Computed properties of CdBe3S2Te2 (Pm)

This crystal was built from CdZn3S2Te2 (Pm; itself made from ZnS by substitution) by replacing Zn by Be.

We optimised the atoms and lattice with plane-wave HSE06 in our DFT code, keeping the symmetry. For comparison we relaxed it with r2SCAN (our DFT code) and the machine-learned potential PET-MAD-S 1.6.

Computing times, on virtual CPUs of a shared AMD EPYC server
Method | k-points | One run
HSE06 (our DFT code) | 3×6×3 | 93 s on 1 CPU
r2SCAN (our DFT code) | 4×7×4 | 66 s on 1 CPU
GLLB-SC (GPAW) | 4×7×4 | not given
LMBJ (VASP) | 4×7×4 | not given
B1WC (VASP) | 3×4×3 | not given
PET-MAD-S 1.6 | n/a | under 1 s on 1 CPU
One run is the wall time to compute the 8-atom cell from scratch, at fixed geometry with those k-points, plus any analysis of its bands, orbitals and charges, which differs between methods. Semilocal runs correct the energies, forces and stresses of HSE06 (our DFT code) and B1WC (VASP) for a coarse k-mesh, and a single run's time leaves them out.

Spin-orbit coupling is left out of the properties listed below, though the crystal holds Te. The formation energy's elemental references include the S8 molecule.

Property | HSE06 | r2SCAN | PET-MAD-S 1.6
Band gap (eV) | 2.28 | 1.82 | n/a
Formation energy (eV/atom) | −0.694 | −0.702 | −0.711
Volume per atom (Å³) | 20.91 | 21.09 | 21.03
Bulk modulus (GPa) | n/a | n/a | 62
Harmonic-mean electron mass (m_e) | n/a | 0.254 | n/a
Harmonic-mean hole mass (m_e) | n/a | 0.33 | n/a

In HSE06 the gap is direct.

At 0 K, HSE06 finds no imaginary vibration at the zone centre.

data_CdBe3S2Te2
_symmetry_space_group_name_H-M 'Pm'
_symmetry_Int_Tables_number 6
_cell_length_a 6.756
_cell_length_b 3.875
_cell_length_c 6.811
_cell_angle_alpha 90
_cell_angle_beta 110.24
_cell_angle_gamma 90
loop_
_atom_site_label
_atom_site_fract_x
_atom_site_fract_y
_atom_site_fract_z
S1 0.6475 0 0.8453
S2 0.6349 0.5 0.4102
Be1 0.9723 0 0.987
Be2 0.5315 0 0.5149
Be3 0.968 0.5 0.4914
Cd1 0.5281 0.5 0.0135
Te1 0.1178 0 0.3721
Te2 0.0998 0.5 0.8657

Cd has 3 S at 2.52 to 2.54 and 1 Te at 2.71 Å.